BaSrPdAl (R3m)

The starting structure is a calculated one from the Alexandria database (agm005190048).

Method
r2SCAN: meta-GGA DFT (our DFT code), gave the structure
HSE06: hybrid DFT (our DFT code), relaxed for itself

Computing times, on virtual CPUs of a shared AMD EPYC server
Method | k-points | One run
r2SCAN (our DFT code) | 10×10×10 | 1.8 min on 1 CPU
mBEEF (VASP) | 10×10×10 | not given
r2SCAN+SOC (our DFT code) | 10×10×10 | 1.9 min on 2 CPUs
HSEsol (our DFT code) | 8×8×8 | 53 s on 6 CPUs
HSE06 (our DFT code) | 8×8×8 | 52 s on 6 CPUs
One run is the wall time to compute the 4-atom cell from scratch, at fixed geometry with those k-points, plus any analysis of its bands, orbitals and charges, which differs between methods.

The plasma energy is the unscreened one, from the bands' slopes on the Fermi surface, which was sampled on a fine grid of its own, and not on the k-mesh. It is not the plasmon's energy, which is shifted by transitions between bands. Among metals that have been measured, Drude fits to optical data mostly come within 10% of such values for simple and noble metals. They are up to about 40% lower for transition metals and their compounds, and lower still for strongly correlated ones. The mean over directions is a root mean square, and can be far from the value in any one direction: here the values in the basal plane and along c differ by a factor of up to 1.9. The resistivity is only the part that phonons cause in a perfect, ordered crystal, by the Boltzmann equation with harmonic phonons and no thermal expansion. In tests, half of 74 compounds measured 1.1 to 2 times r2SCAN's value, or 1.2 to 2.1 times PBEsol's, in part from their defects. A quarter measured more, carbides often several times as much, and a few about a third less than was computed. The mean over directions is the inverse of the mean conductivity, and is near a polycrystal's value. HSE06 tends to make a metal's bands too wide and its moments too large, so a GGA is often nearer to measurement.

Structure
The crystal is trigonal (R3m). Its primitive cell in extended XYZ format, in Å:
4
Lattice="-2.2179 3.8416 0 2.2179 3.8416 0 -2.2179 -1.2805 -8.6683" pbc="T T T"
Al 0 5.122 -2.347
Sr -2.218 3.842 -4.487
Pd 0 2.561 -2.356
Ba -2.218 3.842 -0.025

Stability
At 0 K, r2SCAN finds no imaginary vibration in a supercell of 256 atoms, though the machine-learned potential PET-OMat-S finds almost no stiffness against one strain.

Properties
Property | Method and value
Formation energy (eV/atom) | r2SCAN gives −0.476, HSE06 gives −0.511
Volume per atom (Å³) | r2SCAN gives 36.93, HSE06 gives 37.13
Resistivity from phonons at 300 K (mean over directions), in μΩ cm | r2SCAN gives 71.5
Drude plasma energy (mean over directions), in eV | r2SCAN gives 3.20

It has no band gap in r2SCAN. It has none in HSEsol or HSE06 either.